Monoclinic La6BiSbO6 from first principles

La6BiSbO6 was derived from La3SbO3 (C2/m) by replacing 50% of the Sb by P in an ordered pattern, then replacing P by Bi.

Method
We optimised the atoms and lattice with plane-wave HSE06 in VASP, keeping the symmetry. We then ran G0W0@r2SCAN (VASP) on the result. For comparison we relaxed it with r2SCAN (VASP).

Computing times, on virtual CPUs of a shared Intel Xeon server
Method | k-points | One run
HSE06 (VASP) | 3×3×3 | 21 min on 16 CPUs
r2SCAN (VASP) | 7×7×7 | 7.7 min on 16 CPUs
TPSS (VASP) | 7×7×7 | 55 min on 12 CPUs
G0W0@r2SCAN (VASP) | 3×3×3 | 49 min on 16 CPUs
One run is the wall time to compute the 14-atom cell from scratch, at fixed geometry with those k-points, plus any analysis of its bands, orbitals and charges, which differs between methods. Semilocal runs correct the energies, forces and stresses of HSE06 (VASP) for a coarse k-mesh, and a single run's time leaves them out.

The G0W0@r2SCAN gap is rough, as its basis and k-mesh aren't fully converged. Spin-orbit coupling is left out of the properties listed below, though the crystal holds Bi and Sb. The HSE06 k-mesh is coarse, which can put its gap about 0.1 eV off.

Structure
The crystal is monoclinic (Cm). Its primitive cell in POSCAR format:
La6BiSbO6
1.0
0 -4.1196 0
-6.9402 2.0598 0.0026
-1.0267 2.0598 -10.8554
O Bi Sb La
6 1 1 6
Direct
0.9367 0.0719 0.8014
0.0643 0.9284 0.2003
0.6891 0.9682 0.41
0.3097 0.0303 0.5891
0.662 0.3112 0.0128
0.3392 0.6902 0.9883
0.6206 0.5604 0.6808
0.3774 0.438 0.3168
0.8788 0.2025 0.555
0.1191 0.7957 0.4425
0.8728 0.6453 0.1004
0.1281 0.3546 0.9016
0.6552 0.1033 0.207
0.347 0.9001 0.7939

Properties
Property | HSE06 | G0W0@r2SCAN | r2SCAN
Band gap (eV) | 1.14 | 1.48 | 0.84
Formation energy (eV/atom) | −2.991 | n/a | −3.115
Volume per atom (Å³) | 22.17 | n/a | 22.32
Harmonic-mean electron mass (m_e) | n/a | n/a | 0.858

In HSE06 the gap is indirect; the valence edge is mainly Bi p. Local-orbital PBEsol in the program SIESTA disagrees on the band gap, giving 0.46 eV.

Stability
At 0 K, the machine-learned potential MACE-MPA-0 finds no imaginary vibration in a supercell of 28 atoms.